Relaxed structures: NbV2Al

In NbV2Al, one Nb atom in 8 was replaced by Ti, Mo or W. All runs used one cell of 32 atoms, in which the atoms and the lattice relaxed.

NbV2Al (Fm-3m), spin-polarized, relaxed in PBEsol:
{"group": "Fm-3m", "cell": {"a": 6.186}, "sites": [["Al", "4b", 0, 0, 0.5], ["Nb", "4a", 0, 0, 0], ["V", "8c", 0.25, 0.25, 0.25]]}

Ti substituting for Nb in NbV2Al (Fm-3m), 1 in 8, spin-polarized, relaxed in PBEsol:
{"group": "Fm-3m", "cell": {"a": 12.366}, "sites": [["Al", "8c", 0.25, 0.25, 0.25], ["Al", "24e", 0, 0, 0.2492], ["Nb", "4b", 0, 0, 0.5], ["Nb", "24d", 0, 0.25, 0.25], ["Ti", "4a", 0, 0, 0], ["V", "32f", 0.1248, 0.1248, 0.3752], ["V", "32f", 0.1253, 0.1253, 0.1253]]}

Mo substituting for Nb in NbV2Al (Fm-3m), 1 in 8, spin-polarized, relaxed in PBEsol:
{"group": "Fm-3m", "cell": {"a": 12.338}, "sites": [["Al", "8c", 0.25, 0.25, 0.25], ["Al", "24e", 0, 0, 0.2509], ["Mo", "4a", 0, 0, 0], ["Nb", "4b", 0, 0, 0.5], ["Nb", "24d", 0, 0.25, 0.25], ["V", "32f", 0.123, 0.123, 0.123], ["V", "32f", 0.1249, 0.1249, 0.3751]]}

W substituting for Nb in NbV2Al (Fm-3m), 1 in 8, spin-polarized, relaxed in PBEsol:
{"group": "Fm-3m", "cell": {"a": 12.34}, "sites": [["Al", "8c", 0.25, 0.25, 0.25], ["Al", "24e", 0, 0, 0.2505], ["Nb", "4b", 0, 0, 0.5], ["Nb", "24d", 0, 0.25, 0.25], ["V", "32f", 0.1233, 0.1233, 0.1233], ["V", "32f", 0.1249, 0.1249, 0.3751], ["W", "4a", 0, 0, 0]]}
